Monoclinic InGaAl8As10 from first principles

The starting structure is that of GaAl4Sb5 (Imm2), with half of the Ga replaced by In and Sb replaced by As in one ordered arrangement.

How was it computed?
VASP relaxed the cell in PBE, with PBE PAW potentials (Al, Ga_d, As, In_d), a 450 eV cutoff, Gaussian smearing of 0.02 eV. That geometry also served for the hybrid HSE06@PBE (GPAW).

Computing times, on virtual CPUs of a shared server
Method | k-points | One run
PBE (VASP) | 5×5×2 | not given
HSE06@PBE (GPAW) | 3×3×1 | 1.9 min on 4 CPUs
One run is the wall time to compute the 20-atom cell from scratch, at fixed geometry with those k-points, plus any analysis of its bands, orbitals and charges, which differs between methods.

Where are the atoms?
The crystal is monoclinic (Cm). Its primitive cell in extended XYZ format, in Å:
20
Lattice="0 -4.0919 0 2.8841 2.0459 10.2113 -11.5382 0 0" pbc="T T T"
Al -2.943 -2.046 2.085
Al 0.014 0 4.116
Al -2.872 -2.046 6.092
Al -0.062 0 8.148
Al -8.602 -2.046 2.071
Al -5.779 0 4.106
Al -8.661 -2.046 6.109
Al -5.713 0 8.118
Ga -2.895 -2.046 10.209
As -1.626 -2.046 0.009
As -4.363 0 2.071
As -1.42 -2.046 4.068
As 1.44 0 6.159
As -1.476 -2.046 8.141
As -4.341 0 10.203
As -10.001 0 2.158
As -7.193 -2.046 4.105
As -4.284 0 6.09
As -7.119 -2.046 8.053
In -11.53 0 0.002

What is known of its stability?
At 0 K, the machine-learned potential PET-OMat-S finds no imaginary vibration in a supercell of 80 atoms.

What does the calculation predict?
Property | PBE | HSE06@PBE
Band gap (eV) | 1.19 | 1.95
Formation energy (eV/atom) | −0.441 | n/a
Volume per atom (Å³) | 24.11 | n/a

In PBE the gap is direct; the valence edge is mainly As p; the conduction edge is mainly As s and Al s. The tight-binding model GFN1-xTB disagrees on the volume per atom, giving 22.25 Å³.